Relaxed structures: Fe2SeTe

In Fe2SeTe, every Fe atom was replaced by Cr, Mn, Zn or Sn. Each began in the structure of Fe2SeTe, and the atoms and the lattice relaxed within its symmetry.

Cr2SeTe (P-6m2), spin-polarized, relaxed in PBE (Quantum ESPRESSO) (doubtful):
{"group": "P-6m2", "cell": {"a": 3.954, "c": 6.308}, "sites": [["Cr", "2g", 0, 0, 0.2629], ["Se", "1f", "2/3", "1/3", 0.5], ["Te", "1c", "1/3", "2/3", 0]]}

Mn2SeTe (P-6m2), spin-polarized, not the ground state, relaxed in PBE (Quantum ESPRESSO) (doubtful):
{"group": "P-6m2", "cell": {"a": 3.997, "c": 6.113}, "sites": [["Mn", "2g", 0, 0, 0.2691], ["Se", "1f", "2/3", "1/3", 0.5], ["Te", "1c", "1/3", "2/3", 0]]}

Sn2SeTe (P-6m2), unstable to distortion according to a learned potential, relaxed in PBE (Quantum ESPRESSO):
{"group": "P-6m2", "cell": {"a": 4.302, "c": 7.66}, "sites": [["Se", "1f", "2/3", "1/3", 0.5], ["Sn", "2g", 0, 0, 0.2635], ["Te", "1c", "1/3", "2/3", 0]]}

Zn2SeTe (P-6m2), held on the lattice of Fe2SeTe, relaxed in PBE (Quantum ESPRESSO) (doubtful):
{"group": "P-6m2", "cell": {"a": 4.027, "c": 5.098}, "sites": [["Se", "1f", "2/3", "1/3", 0.5], ["Te", "1c", "1/3", "2/3", 0], ["Zn", "2g", 0, 0, 0.2585]]}
